Tetragonal ScNbGe2Te2 from first principles

This crystal was built from ScTaGe2Te2 (P4mm; itself made from ZrSiS by substitution) by replacing Ta by Nb.

VASP relaxed the cell in PBEsol, with PBE PAW potentials (Sc_sv, Ge_d, Nb_sv, Te), a 500 eV cutoff, Gaussian smearing of 0.1 eV. A copy was also relaxed with the machine-learned potential PET-OMat-S.

Computing times, on virtual CPUs of a shared server
Method | k-points | One run
PBEsol (VASP) | 10×10×4 | 2.9 min on 1 CPU
r2SCAN (VASP) | 10×10×4 | 3.6 min on 2 CPUs
PET-OMat-S | n/a | under 1 s on 1 CPU
One run is the wall time to compute the 6-atom cell from scratch, at fixed geometry with those k-points, plus any analysis of its bands, orbitals and charges, which differs between methods.

The density of states is a broadened average over interpolated bands, and can be 20% or more from the value at the Fermi level itself.

The crystal is tetragonal (P4mm). Its primitive cell in extended XYZ format, in Å:
6
Lattice="3.7976 0 0 0 3.7976 0 0 0 8.4068" pbc="T T T"
Sc 0 0 6.299
Ge 0 1.899 0.042
Ge 1.899 0 0.042
Te 1.899 1.899 5.195
Te 0 0 3.153
Nb 1.899 1.899 2.083

Method | Formation energy (eV/atom) | Volume per atom (Å³) | Bulk modulus (GPa) | Density of states at E_F (states/eV per atom)
PBEsol | −0.649 | 20.21 | n/a | 0.36
PET-OMat-S | −0.590 | 21.10 | 79 | n/a

It has no band gap in PBEsol. Local-orbital PBE in the program CP2K has no result, as it relaxes the crystal to another structure.

At 0 K, PET-OMat-S finds no imaginary vibration in a supercell of 24 atoms.